Sc4CN (P2/m)

The starting structure is a calculated one from the Alexandria database (agm003742740).

Method
Structure relaxed by r2SCAN in our DFT code. Relaxed separately: the hybrid HSE06 (our DFT code).

Computing times, on virtual CPUs of a shared AMD EPYC server
Method | k-points | One run
r2SCAN (our DFT code) | 7×12×7 | 54 s on 1 CPU
r2SCAN (our DFT code, second run) | 7×12×7 | 53 s on 2 CPUs
HISS (our DFT code) | 6×10×6 | 65 s on 4 CPUs
HSE06 (our DFT code) | 6×10×6 | 60 s on 4 CPUs
One run is the wall time to compute the 6-atom cell from scratch, at fixed geometry with those k-points, plus any analysis of its bands, orbitals and charges, which differs between methods.

The formation energy's elemental references include diamond-cubic C. The plasma energy is the unscreened one, from the bands' slopes on the Fermi surface, which was sampled on a fine grid of its own, and not on the k-mesh. It is not the plasmon's energy, which is shifted by transitions between bands. Among metals that have been measured, Drude fits to optical data mostly come within 10% of such values for simple and noble metals. They are up to about 40% lower for transition metals and their compounds, and lower still for strongly correlated ones. The mean over directions is a root mean square. The product ρλ of resistivity and mean free path follows from the Fermi surface alone, which was sampled on a fine grid of its own, and not on the k-mesh. It assumes one mean free path λ for all electrons, and gives neither ρ nor λ by itself. The smaller it is, the less resistivity a thin film's or wire's surfaces add. As a guide to real films it is rough: among metals that have been measured, fits to resistivity against thickness match it for some, and are larger for most, at times tenfold. The mean over directions is a harmonic one. HSE06 tends to make a metal's bands too wide and its moments too large, so a GGA is often nearer to measurement.

Structure
The crystal is monoclinic (P2/m). Its primitive cell in JSON:
{"lattice_angstrom": [[5.5833, 0.0, -0.4013], [0.0, 3.2508, 0.0], [-0.4828, 0.0, 5.6278]], "species": ["C", "N", "Sc", "Sc", "Sc", "Sc"], "fractional": [[0.0, 0.0, 0.0], [0.0, 0.5, 0.5], [0.2218, 0.0, 0.3678], [0.7782, 0.0, 0.6322], [0.2237, 0.5, 0.8637], [0.7763, 0.5, 0.1363]]}

Properties
Formation energy (eV/atom): r2SCAN gives −1.013, HSE06 gives −0.967
Volume per atom (Å³): r2SCAN gives 16.92, HSE06 gives 16.82
Drude plasma energy (mean over directions), in eV: r2SCAN gives 2.87
Resistivity times mean free path, ρλ (mean over directions), in 10⁻¹⁶ Ω m²: r2SCAN gives 16.5

It has no band gap in r2SCAN, and the states at the Fermi level are mainly Sc d. It has none in HISS or HSE06 either. GAM in the program VASP has no result, as it relaxes the parent to another structure. The machine-learned potential SevenNet-0 has no result, as it relaxes the parent to another structure.

Stability
At 0 K, PBEsol in our DFT code finds an imaginary vibration in a supercell of 96 atoms, which may only come from too few k-points.